Relaxed structures from a DFT study of Pb on Zr's site in ZrO2 (Pca21)

They can include metastable forms and reference structures, such as a clean host or a free molecule. Learned potentials proposed many of the starting structures, and made any amorphous part.

A periodic cell (O64PbZr31, charge +1, net moment 1 μB), relaxed in HSE06:
96
Lattice="10.5722 0 0 5.2861 -10.1442 0 5.2861 0 -10.1948" pbc="T T T"
Zr 15.992 -8.949 -10.192
Zr 10.713 -3.892 -10.19
Zr 16.007 -3.827 -10.175
Zr 13.295 -1.217 -10.167
Zr 18.508 -6.2 -10.096
Zr 13.445 -6.101 -10.144
Pb 10.601 -9.13 -10.021
O 14.646 -9.963 -8.923
O 11.985 -5.243 -8.916
O 17.262 -5.221 -8.872
O 9.328 -4.893 -8.913
O 14.655 -4.893 -8.896
O 11.945 -0.17 -8.919
O 19.774 -10.118 -8.766
O 6.754 -0.256 -8.834
O 8.725 -7.344 -8.511
O 16.611 -7.888 -8.442
O 13.941 -7.283 -8.426
O 11.28 -2.868 -8.412
O 13.919 -2.287 -8.374
O 8.655 -2.207 -8.392
O 5.99 -2.884 -8.341
O 11.337 -7.943 -8.162
Zr 18.308 -8.975 -7.637
Zr 13.061 -8.948 -7.6
Zr 10.392 -6.254 -7.617
Zr 15.677 -6.268 -7.609
Zr 7.774 -3.852 -7.612
Zr 13.019 -3.89 -7.602
Zr 5.109 -1.245 -7.563
Zr 10.389 -1.199 -7.649
O 14.42 -9.988 -6.363
O 6.476 -5.242 -6.362
O 9.114 -4.91 -6.355
O 14.396 -4.916 -6.353
O 11.768 -0.182 -6.386
O 9.115 -9.969 -6.305
O 11.752 -5.263 -6.329
O 6.477 -0.182 -6.326
O 7.193 -7.924 -5.903
O 15.121 -7.284 -5.85
O 9.835 -7.28 -5.842
O 7.191 -2.852 -5.839
O 12.469 -2.876 -5.825
O 4.534 -2.219 -5.816
O 9.838 -2.226 -5.843
O 12.533 -7.974 -5.736
Zr 10.727 -8.956 -5.091
Zr 16.009 -8.968 -5.119
Zr 8.097 -6.29 -5.102
Zr 13.367 -6.267 -5.051
Zr 5.445 -3.884 -5.112
Zr 10.719 -3.881 -5.06
Zr 8.085 -1.175 -5.082
Zr 13.356 -1.204 -5.086
O 6.721 -5.232 -3.851
O 11.988 -0.183 -3.859
O 9.349 -9.979 -3.801
O 14.656 -9.958 -3.826
O 12.018 -5.252 -3.775
O 9.354 -4.906 -3.805
O 14.646 -4.849 -3.818
O 6.705 -0.182 -3.805
O 6.069 -7.922 -3.406
O 11.289 -7.922 -3.277
O 8.669 -7.304 -3.33
O 6.009 -2.849 -3.322
O 3.335 -2.207 -3.266
O 8.667 -2.196 -3.309
O 14.018 -7.278 -3.238
O 11.296 -2.885 -3.246
Zr 5.232 -6.197 -2.687
Zr 7.769 -9.02 -2.641
Zr 13.033 -8.953 -2.571
Zr 7.764 -3.85 -2.567
Zr 10.389 -6.259 -2.544
Zr 13.055 -3.9 -2.504
Zr 5.118 -1.194 -2.546
Zr 10.391 -1.185 -2.534
O 14.278 -10.079 -1.325
O 9.104 -9.926 -1.254
O 6.511 -5.085 -1.342
O 9.149 -4.821 -1.253
O 1.291 -0.219 -1.325
O 6.414 -0.139 -1.259
O 3.866 -5.157 -1.25
O 11.73 -5.243 -1.231
O 7.091 -7.644 -0.951
O 5.7 -7.255 -0.857
O 12.584 -7.917 -0.754
O 9.773 -7.273 -0.757
O 7.186 -2.829 -0.766
O 4.532 -2.249 -0.779
O 1.954 -2.923 -0.687
O 9.872 -2.158 -0.7
Zr 2.807 -1.18 -0.005

A periodic cell (O64PbZr31), relaxed in HSE06:
96
Lattice="10.5722 0 0 5.2861 -10.1442 0 5.2861 0 -10.1948" pbc="T T T"
Zr 16.019 -8.959 -10.191
Pb 10.75 -8.936 -10.152
Zr 18.647 -6.254 -10.181
Zr 13.393 -6.24 -10.185
Zr 16.022 -3.881 -10.191
Zr 8.103 -1.19 -10.19
O 14.663 -9.974 -8.914
O 19.923 -9.982 -8.918
O 12.005 -5.248 -8.919
O 17.29 -5.246 -8.911
O 9.356 -4.889 -8.916
O 14.651 -4.892 -8.915
O 6.745 -0.193 -8.884
O 12.011 -0.174 -8.917
O 16.579 -7.937 -8.383
O 8.649 -7.273 -8.379
O 13.938 -7.276 -8.382
O 6.001 -2.879 -8.373
O 11.292 -2.869 -8.389
O 8.649 -2.203 -8.376
O 13.933 -2.196 -8.374
O 11.304 -7.929 -8.275
Zr 13.076 -8.959 -7.619
Zr 18.332 -8.952 -7.642
Zr 15.694 -6.255 -7.642
Zr 10.395 -6.235 -7.625
Zr 7.763 -3.884 -7.639
Zr 13.048 -3.882 -7.642
Zr 5.137 -1.199 -7.631
Zr 10.413 -1.19 -7.641
O 9.136 -9.972 -6.374
O 14.429 -9.977 -6.363
O 6.49 -5.248 -6.366
O 11.779 -5.241 -6.361
O 9.131 -4.894 -6.362
O 14.419 -4.897 -6.368
O 6.496 -0.181 -6.354
O 11.78 -0.172 -6.37
O 12.518 -7.953 -5.802
O 7.216 -7.943 -5.83
O 9.857 -7.265 -5.816
O 15.145 -7.276 -5.839
O 7.211 -2.869 -5.834
O 12.498 -2.867 -5.834
O 4.57 -2.202 -5.83
O 9.859 -2.206 -5.833
Zr 10.742 -8.956 -5.097
Zr 16.022 -8.96 -5.092
Zr 8.096 -6.261 -5.088
Zr 13.385 -6.258 -5.086
Zr 5.455 -3.888 -5.095
Zr 10.736 -3.883 -5.083
Zr 8.096 -1.19 -5.091
Zr 13.38 -1.185 -5.095
O 9.368 -9.971 -3.825
O 14.656 -9.974 -3.827
O 6.724 -5.247 -3.821
O 12.017 -5.245 -3.816
O 9.37 -4.901 -3.817
O 14.658 -4.897 -3.822
O 6.723 -0.179 -3.815
O 12.011 -0.177 -3.827
O 6.004 -7.943 -3.287
O 11.283 -7.944 -3.281
O 8.646 -7.274 -3.282
O 13.938 -7.278 -3.284
O 6.002 -2.871 -3.287
O 11.288 -2.873 -3.278
O 3.356 -2.203 -3.283
O 8.645 -2.211 -3.293
Zr 7.768 -8.965 -2.557
Zr 13.046 -8.961 -2.55
Zr 5.131 -6.255 -2.563
Zr 10.409 -6.259 -2.545
Zr 7.765 -3.89 -2.55
Zr 13.051 -3.885 -2.54
Zr 5.121 -1.185 -2.549
Zr 10.4 -1.188 -2.547
O 9.136 -9.972 -1.274
O 14.365 -10.018 -1.304
O 6.493 -5.241 -1.278
O 11.776 -5.247 -1.267
O 3.848 -4.906 -1.275
O 9.136 -4.895 -1.27
O 1.226 -0.2 -1.287
O 6.47 -0.176 -1.268
O 7.25 -7.921 -0.755
O 12.502 -7.945 -0.734
O 9.864 -7.268 -0.735
O 4.559 -7.225 -0.733
O 1.933 -2.88 -0.723
O 7.205 -2.879 -0.743
O 4.568 -2.21 -0.739
O 9.854 -2.21 -0.735
Zr 5.445 -3.898 0.001
Zr 8.077 -1.201 -0.004

A periodic cell (O64PbZr31, charge -1, net moment 1 μB), relaxed in HSE06:
96
Lattice="10.5722 0 0 5.2861 -10.1442 0 5.2861 0 -10.1948" pbc="T T T"
Pb 10.71 -8.884 -10.151
Zr 16.031 -3.876 -10.189
Zr 13.363 -1.199 -10.188
O 14.657 -9.967 -8.923
O 19.847 -10.041 -8.859
O 11.998 -5.26 -8.932
O 17.29 -5.251 -8.911
O 9.349 -4.881 -8.926
O 14.656 -4.901 -8.923
O 11.979 -0.189 -8.928
O 6.772 -0.237 -8.842
O 16.589 -7.946 -8.373
O 8.665 -7.279 -8.395
O 13.949 -7.283 -8.395
O 5.997 -2.887 -8.36
O 11.295 -2.882 -8.389
O 8.663 -2.21 -8.374
O 13.937 -2.249 -8.379
O 11.332 -7.928 -8.144
Zr 18.342 -8.971 -7.662
Zr 15.697 -6.259 -7.652
Zr 7.763 -3.879 -7.652
Zr 10.409 -1.193 -7.66
Zr 13.068 -8.963 -7.615
Zr 10.393 -6.24 -7.624
Zr 13.051 -3.899 -7.645
Zr 5.127 -1.191 -7.636
O 14.442 -9.98 -6.37
O 6.497 -5.249 -6.371
O 11.784 -5.249 -6.361
O 9.135 -4.891 -6.369
O 14.429 -4.901 -6.379
O 11.792 -0.177 -6.391
O 9.148 -9.957 -6.348
O 6.498 -0.188 -6.336
O 7.229 -7.946 -5.838
O 15.156 -7.271 -5.841
O 9.868 -7.249 -5.797
O 7.221 -2.871 -5.834
O 12.509 -2.872 -5.828
O 4.576 -2.199 -5.828
O 9.869 -2.205 -5.837
O 12.552 -7.981 -5.739
Zr 16.036 -8.961 -5.106
Zr 10.748 -8.949 -5.098
Zr 8.104 -6.266 -5.089
Zr 13.39 -6.258 -5.087
Zr 5.46 -3.882 -5.106
Zr 10.746 -3.878 -5.087
Zr 8.104 -1.187 -5.092
Zr 13.389 -1.18 -5.097
O 12.01 -0.157 -3.862
O 9.377 -9.968 -3.82
O 14.665 -9.962 -3.838
O 6.735 -5.231 -3.834
O 12.017 -5.243 -3.817
O 9.373 -4.892 -3.825
O 14.658 -4.887 -3.84
O 6.728 -0.183 -3.81
O 6.006 -7.93 -3.297
O 11.281 -7.948 -3.264
O 8.661 -7.267 -3.294
O 13.937 -7.263 -3.281
O 6.001 -2.864 -3.293
O 11.284 -2.866 -3.279
O 3.355 -2.186 -3.277
O 8.653 -2.214 -3.312
Zr 7.775 -8.966 -2.558
Zr 13.048 -8.96 -2.557
Zr 10.416 -6.256 -2.553
Zr 5.127 -6.236 -2.567
Zr 7.768 -3.88 -2.555
Zr 13.049 -3.865 -2.545
Zr 5.128 -1.175 -2.544
Zr 10.412 -1.173 -2.536
O 14.319 -10.084 -1.353
O 9.166 -9.939 -1.271
O 6.504 -5.217 -1.294
O 11.79 -5.244 -1.276
O 9.148 -4.881 -1.283
O 3.853 -4.815 -1.291
O 1.317 -0.277 -1.343
O 6.465 -0.164 -1.27
O 7.323 -7.88 -0.812
O 4.548 -7.08 -0.77
O 7.207 -2.869 -0.751
O 12.534 -7.954 -0.725
O 9.915 -7.233 -0.725
O 1.942 -2.897 -0.698
O 4.58 -2.177 -0.725
O 9.867 -2.21 -0.728
Zr 10.738 -8.949 -0.004
Zr 8.12 -6.237 -0.01
Zr 13.374 -6.23 -0.016
Zr 5.44 -3.888 -0.017
Zr 2.808 -1.17 -0.011

A periodic cell (O64PbZr31, charge -2), relaxed in HSE06:
96
Lattice="10.5722 0 0 5.2861 -10.1442 0 5.2861 0 -10.1948" pbc="T T T"
Pb 10.67 -8.861 -10.162
Zr 16.032 -3.878 -10.18
Zr 13.348 -1.209 -10.174
O 14.65 -9.966 -8.922
O 11.993 -5.271 -8.936
O 17.287 -5.254 -8.905
O 9.344 -4.884 -8.933
O 14.663 -4.915 -8.922
O 11.948 -0.201 -8.934
O 19.767 -10.111 -8.789
O 6.796 -0.289 -8.791
O 16.594 -7.954 -8.371
O 8.685 -7.302 -8.415
O 13.957 -7.298 -8.408
O 11.297 -2.887 -8.386
O 13.95 -2.31 -8.393
O 8.674 -2.232 -8.373
O 5.994 -2.899 -8.349
O 11.363 -7.914 -8.034
Zr 18.336 -8.988 -7.664
Zr 15.699 -6.269 -7.657
Zr 7.762 -3.884 -7.655
Zr 10.399 -1.197 -7.672
Zr 13.059 -8.976 -7.607
Zr 10.388 -6.246 -7.619
Zr 13.047 -3.918 -7.649
Zr 5.125 -1.191 -7.629
O 14.445 -9.989 -6.366
O 6.492 -5.252 -6.371
O 11.782 -5.257 -6.352
O 9.131 -4.892 -6.368
O 14.428 -4.907 -6.384
O 11.793 -0.186 -6.401
O 9.15 -9.947 -6.318
O 6.491 -0.191 -6.311
O 7.232 -7.943 -5.843
O 15.155 -7.272 -5.849
O 9.872 -7.241 -5.786
O 7.221 -2.868 -5.837
O 12.511 -2.877 -5.823
O 4.57 -2.204 -5.828
O 9.87 -2.207 -5.84
O 12.571 -8.003 -5.687
Zr 16.041 -8.961 -5.114
Zr 10.747 -8.946 -5.088
Zr 8.102 -6.269 -5.089
Zr 13.391 -6.264 -5.084
Zr 5.463 -3.882 -5.112
Zr 10.74 -3.877 -5.09
Zr 8.105 -1.187 -5.087
Zr 13.386 -1.178 -5.093
O 14.652 -4.877 -3.852
O 12.007 -0.145 -3.887
O 9.383 -9.973 -3.808
O 14.672 -9.956 -3.839
O 6.747 -5.215 -3.842
O 12.014 -5.241 -3.817
O 9.377 -4.89 -3.826
O 6.732 -0.187 -3.796
O 6.008 -7.918 -3.313
O 11.278 -7.95 -3.251
O 8.679 -7.27 -3.318
O 13.933 -7.257 -3.288
O 5.996 -2.857 -3.298
O 11.278 -2.86 -3.285
O 3.352 -2.177 -3.277
O 8.657 -2.223 -3.328
Zr 7.777 -8.965 -2.558
Zr 13.046 -8.959 -2.555
Zr 10.417 -6.252 -2.554
Zr 5.122 -6.22 -2.576
Zr 7.767 -3.874 -2.561
Zr 13.041 -3.851 -2.547
Zr 5.133 -1.167 -2.531
Zr 10.415 -1.168 -2.525
O 1.389 -0.351 -1.398
O 8.982 -0.004 -1.383
O 9.176 -9.91 -1.264
O 6.501 -5.193 -1.301
O 11.798 -5.24 -1.281
O 9.15 -4.872 -1.29
O 3.852 -4.719 -1.301
O 6.449 -0.149 -1.265
O 7.38 -7.828 -0.883
O 4.504 -6.966 -0.832
O 7.199 -2.864 -0.761
O 12.552 -7.962 -0.719
O 9.949 -7.208 -0.719
O 1.938 -2.904 -0.679
O 9.875 -2.213 -0.72
O 4.586 -2.15 -0.713
Zr 10.73 -8.944 -0.003
Zr 8.124 -6.235 -0.018
Zr 13.381 -6.208 -0.036
Zr 5.432 -3.879 -0.018
Zr 2.801 -1.157 -0.011

A periodic cell (O64PbZr31, charge +1, net moment 1 μB), relaxed in HSE06:
96
Lattice="10.5722 0 0 5.2861 -10.1442 0 5.2861 0 -10.1948" pbc="T T T"
Zr 15.95 -9.032 -10.151
Zr 13.399 -6.231 -10.175
Zr 16.021 -3.88 -10.19
Zr 8.081 -1.212 -10.178
Pb 10.752 -8.916 -10.148
Zr 18.712 -6.113 -10.142
O 14.646 -9.999 -8.894
O 19.923 -9.971 -8.927
O 12.025 -5.245 -8.919
O 17.301 -5.224 -8.895
O 9.375 -4.87 -8.913
O 14.664 -4.899 -8.913
O 6.742 -0.184 -8.882
O 12.007 -0.168 -8.926
O 16.577 -7.951 -8.384
O 8.648 -7.258 -8.403
O 13.95 -7.294 -8.403
O 5.999 -2.865 -8.385
O 11.304 -2.87 -8.388
O 8.644 -2.208 -8.364
O 13.933 -2.193 -8.383
O 11.307 -7.921 -8.282
Zr 13.071 -8.958 -7.606
Zr 18.332 -8.938 -7.644
Zr 15.703 -6.269 -7.638
Zr 10.404 -6.241 -7.611
Zr 7.753 -3.866 -7.61
Zr 13.063 -3.877 -7.632
Zr 5.126 -1.193 -7.633
Zr 10.418 -1.212 -7.623
O 9.135 -9.965 -6.372
O 14.429 -9.983 -6.36
O 6.483 -5.249 -6.355
O 11.779 -5.244 -6.362
O 9.13 -4.899 -6.361
O 14.418 -4.905 -6.366
O 6.491 -0.182 -6.357
O 11.783 -0.174 -6.372
O 15.136 -7.285 -5.85
O 12.509 -7.962 -5.799
O 7.213 -7.942 -5.836
O 9.853 -7.267 -5.82
O 7.198 -2.876 -5.827
O 12.494 -2.868 -5.83
O 4.564 -2.206 -5.835
O 9.853 -2.216 -5.835
Zr 10.724 -8.963 -5.103
Zr 16.029 -8.958 -5.102
Zr 8.089 -6.262 -5.086
Zr 13.383 -6.265 -5.09
Zr 5.438 -3.889 -5.088
Zr 10.738 -3.89 -5.086
Zr 8.093 -1.206 -5.105
Zr 13.38 -1.184 -5.098
O 9.365 -9.97 -3.814
O 14.647 -9.978 -3.835
O 6.718 -5.251 -3.815
O 12.007 -5.25 -3.815
O 9.363 -4.899 -3.819
O 14.649 -4.909 -3.817
O 6.715 -0.199 -3.837
O 12.005 -0.181 -3.823
O 11.309 -7.95 -3.276
O 6.011 -7.942 -3.294
O 8.661 -7.276 -3.28
O 13.948 -7.291 -3.305
O 5.997 -2.877 -3.277
O 11.286 -2.876 -3.272
O 3.358 -2.204 -3.282
O 8.644 -2.211 -3.296
Zr 7.766 -8.963 -2.56
Zr 13.066 -9.003 -2.646
Zr 5.134 -6.26 -2.564
Zr 10.421 -6.261 -2.563
Zr 7.765 -3.892 -2.553
Zr 13.053 -3.882 -2.555
Zr 5.116 -1.192 -2.539
Zr 10.397 -1.195 -2.545
O 9.106 -9.985 -1.255
O 14.324 -9.99 -1.307
O 6.499 -5.251 -1.271
O 11.815 -5.274 -1.257
O 3.887 -4.859 -1.271
O 9.155 -4.912 -1.272
O 1.198 -0.183 -1.277
O 6.461 -0.137 -1.276
O 7.261 -7.905 -0.758
O 12.466 -7.878 -0.758
O 4.488 -7.257 -0.751
O 7.217 -2.871 -0.753
O 9.964 -7.3 -0.745
O 1.931 -2.892 -0.73
O 4.577 -2.188 -0.719
O 9.855 -2.202 -0.736
Zr 5.481 -3.869 -0.008
Zr 8.077 -1.192 -0.005

A periodic cell (O64PbZr31, charge +2), relaxed in DD-RSH-CAM:
96
Lattice="10.5722 0 0 5.2861 -10.1442 0 5.2861 0 -10.1948" pbc="T T T"
Zr 18.653 -6.281 -10.166
Zr 10.716 -3.888 -10.16
Zr 16.061 -3.871 -10.183
Zr 13.368 -1.27 -10.17
Zr 8.116 -1.207 -10.163
Zr 16.102 -9.108 -10.138
Pb 10.616 -9.003 -10.116
Zr 13.371 -6.04 -9.994
O 14.678 -9.995 -8.898
O 19.925 -10.044 -8.859
O 17.346 -5.238 -8.904
O 9.401 -4.943 -8.903
O 14.713 -4.898 -8.894
O 6.761 -0.184 -8.875
O 12.036 -0.173 -8.902
O 12.029 -5.131 -8.823
O 11.461 -7.789 -8.589
O 8.711 -7.35 -8.457
O 16.619 -7.926 -8.441
O 13.998 -7.261 -8.368
O 6.039 -2.866 -8.407
O 11.312 -2.814 -8.4
O 8.676 -2.24 -8.418
O 13.962 -2.233 -8.378
Zr 13.096 -8.955 -7.623
Zr 18.348 -8.955 -7.6
Zr 10.42 -6.257 -7.618
Zr 15.732 -6.294 -7.598
Zr 7.778 -3.881 -7.616
Zr 5.159 -1.235 -7.589
Zr 10.406 -1.21 -7.593
Zr 13.063 -3.823 -7.539
O 9.118 -4.924 -6.359
O 11.75 -0.15 -6.355
O 9.117 -10.009 -6.345
O 14.395 -9.988 -6.337
O 6.484 -5.231 -6.344
O 11.745 -5.221 -6.325
O 14.407 -4.931 -6.347
O 6.471 -0.141 -6.35
O 7.192 -7.922 -5.867
O 12.466 -7.898 -5.923
O 9.838 -7.334 -5.943
O 7.188 -2.836 -5.862
O 4.547 -2.264 -5.858
O 9.828 -2.232 -5.85
O 15.146 -7.312 -5.841
O 12.461 -2.839 -5.831
Zr 16.027 -8.961 -5.052
Zr 10.748 -8.94 -5.093
Zr 8.102 -6.281 -5.098
Zr 13.388 -6.279 -5.09
Zr 5.463 -3.904 -5.066
Zr 10.726 -3.872 -5.071
Zr 8.092 -1.201 -5.06
Zr 13.393 -1.205 -5.087
O 9.407 -10.016 -3.825
O 14.705 -10.012 -3.792
O 6.768 -5.26 -3.79
O 12.033 -5.248 -3.796
O 9.399 -4.925 -3.818
O 14.681 -4.933 -3.813
O 6.757 -0.158 -3.797
O 12.049 -0.208 -3.818
O 11.345 -7.901 -3.351
O 8.773 -7.347 -3.431
O 6.121 -7.931 -3.26
O 13.992 -7.343 -3.348
O 6.052 -2.891 -3.292
O 11.31 -2.869 -3.287
O 3.403 -2.253 -3.32
O 8.688 -2.248 -3.292
Zr 7.898 -9.03 -2.672
Zr 5.143 -6.278 -2.566
Zr 10.45 -6.227 -2.621
Zr 13.058 -8.959 -2.538
Zr 7.789 -3.907 -2.524
Zr 13.076 -3.889 -2.531
Zr 5.146 -1.244 -2.534
Zr 10.421 -1.21 -2.519
O 6.522 -10.109 -1.273
O 9.164 -10.08 -1.295
O 14.334 -10.053 -1.269
O 11.742 -5.258 -1.252
O 3.822 -4.958 -1.259
O 6.481 -5.314 -1.199
O 9.155 -4.944 -1.25
O 6.497 -0.242 -1.245
O 8.179 -7.783 -0.889
O 12.365 -7.9 -0.797
O 9.593 -7.487 -0.826
O 4.558 -7.322 -0.821
O 1.91 -2.819 -0.787
O 4.567 -2.267 -0.762
O 7.222 -2.932 -0.738
O 9.868 -2.213 -0.737

A periodic cell (O64PbZr31, charge +1, net moment 1 μB), relaxed in DD-RSH-CAM:
96
Lattice="10.5722 0 0 5.2861 -10.1442 0 5.2861 0 -10.1948" pbc="T T T"
Zr 15.986 -8.949 -10.177
Zr 10.71 -3.885 -10.173
Zr 16.001 -3.822 -10.161
Zr 8.085 -1.183 -10.187
Zr 13.297 -1.222 -10.152
Zr 18.5 -6.201 -10.08
Zr 13.449 -6.116 -10.117
Pb 10.606 -9.123 -9.999
O 14.667 -9.981 -8.913
O 12.011 -5.219 -8.909
O 17.281 -5.199 -8.859
O 9.347 -4.908 -8.907
O 14.68 -4.917 -8.888
O 11.967 -0.153 -8.914
O 19.797 -10.133 -8.752
O 6.772 -0.233 -8.828
O 16.628 -7.866 -8.464
O 8.732 -7.359 -8.524
O 13.962 -7.305 -8.442
O 6.004 -2.861 -8.365
O 11.297 -2.843 -8.433
O 13.936 -2.312 -8.403
O 8.667 -2.227 -8.414
O 11.359 -7.912 -8.196
Zr 18.314 -8.976 -7.629
Zr 13.058 -8.94 -7.588
Zr 10.391 -6.257 -7.608
Zr 15.684 -6.274 -7.592
Zr 13.022 -3.882 -7.585
Zr 7.774 -3.843 -7.597
Zr 10.389 -1.202 -7.636
Zr 5.113 -1.253 -7.547
O 14.394 -10.006 -6.355
O 6.448 -5.22 -6.351
O 11.742 -0.159 -6.381
O 9.089 -9.986 -6.292
O 11.723 -5.241 -6.323
O 9.085 -4.931 -6.348
O 14.368 -4.938 -6.345
O 6.449 -0.161 -6.319
O 17.745 -7.901 -5.931
O 9.817 -7.301 -5.868
O 15.102 -7.308 -5.869
O 7.171 -2.823 -5.863
O 9.818 -2.25 -5.867
O 12.514 -7.954 -5.757
O 12.449 -2.852 -5.846
O 4.513 -2.243 -5.84
Zr 16.003 -8.965 -5.103
Zr 10.719 -8.949 -5.075
Zr 8.091 -6.302 -5.089
Zr 5.441 -3.874 -5.099
Zr 8.081 -1.179 -5.068
Zr 13.354 -1.214 -5.072
Zr 13.362 -6.274 -5.036
Zr 10.714 -3.874 -5.045
O 12.011 -0.166 -3.856
O 9.369 -9.996 -3.786
O 14.674 -9.976 -3.817
O 6.738 -5.219 -3.84
O 12.036 -5.237 -3.766
O 9.373 -4.924 -3.795
O 14.666 -4.866 -3.816
O 6.724 -0.165 -3.798
O 6.094 -7.898 -3.432
O 8.694 -7.331 -3.357
O 11.31 -7.904 -3.296
O 14.037 -7.297 -3.257
O 11.307 -2.864 -3.267
O 6.024 -2.831 -3.342
O 3.349 -2.228 -3.285
O 8.68 -2.22 -3.331
Zr 5.242 -6.195 -2.68
Zr 7.78 -9.022 -2.633
Zr 13.038 -8.95 -2.555
Zr 10.395 -6.266 -2.532
Zr 13.056 -3.898 -2.494
Zr 7.762 -3.846 -2.546
Zr 5.122 -1.202 -2.53
Zr 10.389 -1.188 -2.518
O 14.259 -10.097 -1.316
O 6.477 -5.062 -1.337
O 1.27 -0.201 -1.319
O 6.393 -0.118 -1.256
O 9.086 -9.947 -1.245
O 3.838 -5.176 -1.249
O 11.71 -5.228 -1.219
O 9.124 -4.843 -1.24
O 7.113 -7.631 -0.983
O 5.732 -7.282 -0.885
O 12.58 -7.898 -0.771
O 9.77 -7.291 -0.774
O 7.166 -2.801 -0.791
O 4.513 -2.271 -0.797
O 1.936 -2.904 -0.708
O 9.854 -2.183 -0.726

A periodic cell (O64PbZr31), relaxed in DD-RSH-CAM:
96
Lattice="10.5722 0 0 5.2861 -10.1442 0 5.2861 0 -10.1948" pbc="T T T"
Zr 16.015 -8.951 -10.175
Zr 18.647 -6.267 -10.166
Zr 13.389 -6.249 -10.17
Zr 10.728 -3.888 -10.181
Zr 16.019 -3.876 -10.177
Zr 8.101 -1.2 -10.173
Zr 13.357 -1.205 -10.185
Pb 10.752 -8.923 -10.139
O 14.689 -9.994 -8.904
O 19.957 -9.995 -8.919
O 12.034 -5.223 -8.909
O 17.318 -5.226 -8.903
O 9.384 -4.91 -8.906
O 14.679 -4.914 -8.907
O 6.776 -0.171 -8.874
O 12.04 -0.152 -8.909
O 16.595 -7.914 -8.405
O 8.662 -7.29 -8.397
O 13.958 -7.298 -8.406
O 6.019 -2.852 -8.399
O 11.31 -2.846 -8.413
O 8.668 -2.227 -8.399
O 13.952 -2.218 -8.4
O 11.325 -7.905 -8.312
Zr 13.08 -8.948 -7.601
Zr 18.338 -8.944 -7.629
Zr 15.7 -6.262 -7.625
Zr 10.401 -6.245 -7.612
Zr 7.768 -3.879 -7.626
Zr 13.053 -3.873 -7.625
Zr 5.138 -1.202 -7.616
Zr 10.42 -1.198 -7.627
O 9.11 -9.99 -6.368
O 14.402 -9.998 -6.355
O 6.465 -5.226 -6.356
O 11.751 -5.219 -6.353
O 9.104 -4.917 -6.354
O 14.392 -4.919 -6.36
O 11.754 -0.151 -6.361
O 6.471 -0.16 -6.345
O 7.199 -7.921 -5.855
O 15.128 -7.3 -5.861
O 7.194 -2.847 -5.858
O 12.481 -2.842 -5.857
O 4.555 -2.225 -5.855
O 9.841 -2.229 -5.858
O 12.499 -7.93 -5.825
O 9.842 -7.288 -5.84
Zr 16.02 -8.954 -5.078
Zr 10.737 -8.949 -5.08
Zr 8.094 -6.271 -5.074
Zr 13.381 -6.264 -5.071
Zr 5.449 -3.88 -5.08
Zr 10.733 -3.875 -5.069
Zr 8.091 -1.197 -5.076
Zr 13.379 -1.191 -5.083
O 9.393 -9.991 -3.815
O 14.683 -9.996 -3.821
O 6.75 -5.228 -3.812
O 12.043 -5.223 -3.806
O 9.396 -4.922 -3.808
O 14.686 -4.921 -3.813
O 6.749 -0.159 -3.806
O 12.039 -0.156 -3.815
O 6.022 -7.92 -3.312
O 11.3 -7.921 -3.305
O 8.664 -7.296 -3.305
O 13.955 -7.3 -3.307
O 6.019 -2.849 -3.312
O 11.304 -2.849 -3.301
O 3.373 -2.227 -3.309
O 8.662 -2.238 -3.319
Zr 7.773 -8.955 -2.543
Zr 13.049 -8.955 -2.531
Zr 5.135 -6.263 -2.543
Zr 10.415 -6.267 -2.528
Zr 7.765 -3.883 -2.531
Zr 13.056 -3.878 -2.524
Zr 5.124 -1.194 -2.533
Zr 10.399 -1.195 -2.531
O 9.103 -9.993 -1.264
O 14.331 -10.049 -1.306
O 6.464 -5.222 -1.268
O 11.751 -5.227 -1.257
O 3.819 -4.927 -1.264
O 9.109 -4.916 -1.262
O 1.188 -0.17 -1.269
O 6.438 -0.155 -1.259
O 7.228 -7.897 -0.777
O 12.482 -7.923 -0.756
O 4.537 -7.265 -0.758
O 9.848 -7.291 -0.757
O 7.188 -2.853 -0.767
O 4.549 -2.233 -0.763
O 9.836 -2.235 -0.759
O 1.913 -2.854 -0.749
